Crystal record: Ru6BSi2 (P-62m)

This crystal was built from Ni6BSi2 (P-62m) by replacing Ni by Ru.

How was it computed?
We optimised the atoms and lattice with plane-wave PBE in VASP, keeping the symmetry. For comparison we relaxed it with the machine-learned potential SevenNet-0.

Computing times, on virtual CPUs of a shared server
Method | k-points | One run
PBE (VASP) | 7×7×12 | 3.1 min on 1 CPU
SevenNet-0 | n/a | under 1 s on 1 CPU
One run is the wall time to compute the 9-atom cell from scratch, at fixed geometry with those k-points, plus any analysis of its bands, orbitals and charges, which differs between methods.

A machine-learned potential finds that this structure, once disturbed, distorts and gains at least 43 meV per atom. The density of states is a broadened average over interpolated bands, and can be 20% or more from the value at the Fermi level itself.

Where are the atoms?
The crystal is hexagonal (P-62m). Its primitive cell in POSCAR format:
Ru6BSi2
1.0
6.8178 0 0
-3.4089 5.9044 0
0 0 2.8089
B Si Ru
1 2 6
Direct
0 0 0.5
0.3333 0.6667 0
0.6667 0.3333 0
0.7596 0.7596 0
0 0.2404 0
0.4045 0.4045 0.5
0 0.5955 0.5
0.2404 0 0
0.5955 0 0.5

What does the calculation predict?
Property | Method and value
Formation energy (eV/atom) | PBE gives −0.256, SevenNet-0 gives −0.347
Volume per atom (Å³) | PBE gives 12.56, SevenNet-0 gives 12.52
Bulk modulus (GPa) | SevenNet-0 gives 213
Density of states at E_F (states/eV per atom) | PBE gives 0.82

It has no band gap in PBE, and the states at the Fermi level are mainly Ru d.

What is known of its stability?
At 0 K, SevenNet-0 finds it unstable, with imaginary vibration in a supercell of 18 atoms (down to 77i cm⁻¹).